Relaxed structures: TiV2NbO8

Biaxial strain was applied to TiV2NbO8 in the (010) plane. Positive strain is tensile. Indices refer to the conventional cell of the ordered crystal (Pm). The atoms and the rest of the lattice relaxed, so that the only stress is the imposed one.

TiV2NbO8 (Pm), -2% biaxial strain in the (010) plane, spin-polarized, relaxed in PBEsol (VASP):
{"group": "Pm", "cell": {"a": 5.957, "b": 3.918, "c": 8.394, "beta": 90.01}, "sites": [["Nb", "1a", 0.5017, 0, 0.367], ["O", "1a", 0.2538, 0, 0.2386], ["O", "1a", 0.4987, 0, 0.599], ["O", "1a", 0.7541, 0, 0.2433], ["O", "1a", 0.9988, 0, 0.9054], ["O", "1b", 0.001, 0.5, 0.0954], ["O", "1b", 0.249, 0.5, 0.7494], ["O", "1b", 0.5005, 0.5, 0.4134], ["O", "1b", 0.7443, 0.5, 0.7527], ["Ti", "1b", 0.9982, 0.5, 0.8696], ["V", "1a", 0.0018, 0, 0.1235], ["V", "1b", 0.4981, 0.5, 0.6429]]}

TiV2NbO8 (Pm), -1% biaxial strain in the (010) plane, spin-polarized, relaxed in PBEsol (VASP):
{"group": "Pm", "cell": {"a": 6.018, "b": 3.895, "c": 8.48, "beta": 90.01}, "sites": [["Nb", "1a", 0.5009, 0, 0.3651], ["O", "1a", 0.2524, 0, 0.24], ["O", "1a", 0.4993, 0, 0.5961], ["O", "1a", 0.7515, 0, 0.2422], ["O", "1a", 0.9993, 0, 0.908], ["O", "1b", 0.0006, 0.5, 0.0926], ["O", "1b", 0.2513, 0.5, 0.7507], ["O", "1b", 0.5003, 0.5, 0.416], ["O", "1b", 0.7455, 0.5, 0.7522], ["Ti", "1b", 0.9991, 0.5, 0.8678], ["V", "1a", 0.0009, 0, 0.1249], ["V", "1b", 0.499, 0.5, 0.6444]]}

TiV2NbO8 (Pm), +1% biaxial strain in the (010) plane, spin-polarized, relaxed in PBEsol (VASP):
{"group": "Pm", "cell": {"a": 6.14, "b": 3.846, "c": 8.651, "beta": 90.01}, "sites": [["Nb", "1a", 0.5001, 0, 0.3613], ["O", "1a", 0.2515, 0, 0.2416], ["O", "1a", 0.4999, 0, 0.5913], ["O", "1a", 0.7488, 0, 0.2418], ["O", "1a", 0.9999, 0, 0.913], ["O", "1b", 0.2539, 0.5, 0.752], ["O", "1b", 0.5, 0.5, 0.4204], ["O", "1b", 0.7461, 0.5, 0.7519], ["O", "1b", 0, 0.5, 0.0877], ["Ti", "1b", 0, 0.5, 0.8642], ["V", "1a", 0, 0, 0.1279], ["V", "1b", 0.4999, 0.5, 0.647]]}

TiV2NbO8 (Pm), +2% biaxial strain in the (010) plane, spin-polarized, relaxed in PBEsol (VASP):
{"group": "Pm", "cell": {"a": 6.2, "b": 3.82, "c": 8.737, "beta": 90.01}, "sites": [["Nb", "1a", 0.5, 0, 0.3596], ["O", "1a", 0.252, 0, 0.2419], ["O", "1a", 0.4999, 0, 0.5894], ["O", "1a", 0.7481, 0, 0.242], ["O", "1a", 0, 0, 0.9153], ["O", "1b", 0, 0.5, 0.0856], ["O", "1b", 0.2543, 0.5, 0.7521], ["O", "1b", 0.5, 0.5, 0.4221], ["O", "1b", 0.7457, 0.5, 0.7521], ["Ti", "1b", 0, 0.5, 0.8625], ["V", "1a", 0, 0, 0.1292], ["V", "1b", 0.5, 0.5, 0.6481]]}

TiV2NbO8 (Pm), +2% biaxial strain in the (010) plane, other dimensions held, spin-polarized, relaxed in PBEsol (VASP):
{"group": "Pm", "cell": {"a": 6.2, "b": 3.871, "c": 8.737, "beta": 90.01}, "sites": [["Nb", "1a", 0.5, 0, 0.3608], ["O", "1a", 0.2522, 0, 0.2422], ["O", "1a", 0.4995, 0, 0.5894], ["O", "1a", 0.7481, 0, 0.2426], ["O", "1a", 0.9993, 0, 0.9151], ["O", "1b", 0.0004, 0.5, 0.0853], ["O", "1b", 0.2546, 0.5, 0.7522], ["O", "1b", 0.4999, 0.5, 0.4213], ["O", "1b", 0.7458, 0.5, 0.7514], ["Ti", "1b", 0.0001, 0.5, 0.8635], ["V", "1a", 0, 0, 0.1287], ["V", "1b", 0.5001, 0.5, 0.6472]]}
